Relaxed structures: SrInAs

The amount of Na in SrInAs was varied, by putting it in place of one Sr atom in cells of 27, 18 and 12 atoms. In each cell the atoms and the lattice relaxed.

Na substituting for Sr in SrInAs (P3m1), 11.1% Na, relaxed in PBEsol (GPAW):
{"group": "R3m", "cell": {"a": 12.779, "c": 16.466}, "sites": [["As", "9b", 0.2213, 0.1107, 0.6724], ["As", "9b", 0.2216, 0.1108, 0.3453], ["As", "9b", 0.2219, 0.4438, 0.6832], ["In", "9b", 0.1056, 0.5528, 0.0856], ["In", "9b", 0.1065, 0.213, 0.7555], ["In", "9b", 0.1102, 0.5551, 0.7553], ["Na", "3a", 0, 0, 0.9067], ["Sr", "3a", 0, 0, 0.2329], ["Sr", "3a", 0, 0, 0.5621], ["Sr", "18c", 0.0052, 0.3382, 0.5678]]}

Na substituting for Sr in SrInAs (P3m1), 16.7% Na, spin-polarized, relaxed in PBEsol (GPAW):
{"group": "P31m", "cell": {"a": 7.381, "c": 10.904}, "sites": [["As", "3c", 0, 0.331, 0.1863], ["As", "3c", 0, 0.3351, 0.6828], ["In", "3c", 0, 0.6642, 0.2962], ["In", "3c", 0, 0.6742, 0.8004], ["Na", "1a", 0, 0, 0.0202], ["Sr", "1a", 0, 0, 0.5152], ["Sr", "2b", "1/3", "2/3", 0.0178], ["Sr", "2b", "1/3", "2/3", 0.5159]]}

Na substituting for Sr in SrInAs (P3m1), 25% Na, relaxed in PBEsol (GPAW):
12
Lattice="-4.2571 0.002 -5.3952 4.2571 0.002 -5.3952 4.2571 -7.3908 0.0029" pbc="T T T"
As 2.147 -6.155 -8.811
As 0 -2.463 -8.808
In 0 0.003 -7.594
In 2.084 -3.729 -7.544
Na 0 -4.888 -5.174
Sr 4.257 -4.934 -5.233
Sr -2.116 -1.241 -5.232
Sr 2.116 -1.241 -5.232
As 2.11 -6.157 -3.416
As 0 -2.455 -3.326
In 4.257 -7.33 -2.205
In 2.173 -3.731 -2.149
